Computed properties of CdCo4O5 (I-4m2)

CdCo4O5 was built from CdZn4O5 (I-4m2; itself made from ZnO by substitution) by replacing Zn by Co.

How was it computed?
Structure relaxed by r2SCAN in the program VASP. Relaxed separately: PBEsol (VASP) and the machine-learned potential PET-OMat-S.

Computing times, on virtual CPUs of a shared Intel Xeon server
Method | k-points | One run
r2SCAN (VASP) | 9×9×9 | 8.2 min on 16 CPUs
PBEsol (VASP) | 9×9×9 | 2.9 min on 8 CPUs
HSEsol (VASP) | 5×5×5 | 93 min on 16 CPUs
PET-OMat-S | n/a | under 1 s on 1 CPU
One run is the wall time to compute the 10-atom cell from scratch, at fixed geometry with those k-points, plus any analysis of its bands, orbitals and charges, which differs between methods.

r2SCAN tends to overstate a metal's moments. r2SCAN often misses the gap of magnetic compounds like this one. The density of states is a broadened average over interpolated bands, and can be 20% or more from the value at the Fermi level itself. The spins were started parallel, and another order may lie lower.

What does the calculation predict?
Property | r2SCAN | PBEsol | PET-OMat-S
Formation energy (eV/atom) | −1.115 | −0.723 | n/a
Spin moment per atom (μB) | 1.20 | 1.06 | n/a
Volume per atom (Å³) | 12.53 | 11.70 | 13.09
Bulk modulus (GPa) | n/a | n/a | 117
Density of states at E_F (states/eV per atom) | 0.24 | 0.90 | n/a

It has no band gap in r2SCAN, and the states at the Fermi level are mainly Co d.

What is known of its stability?
At 0 K, PET-OMat-S finds no imaginary vibration in a supercell of 40 atoms.

Where are the atoms?
The crystal is tetragonal (I-4m2). Its primitive cell in POSCAR format:
CdCo4O5
1.0
0 -3.3212 0
-3.3212 0 0
1.6606 -1.6606 -11.3584
O Co Cd
5 4 1
Direct
0.4366 0.0634 0.1267
0.8432 0.6568 0.3136
0.25 0.25 0.5
0.6568 0.8432 0.6864
0.0634 0.4366 0.8733
0.3901 0.6099 0.2199
0.7967 0.2033 0.4067
0.2033 0.7967 0.5933
0.6099 0.3901 0.7801
0 0 0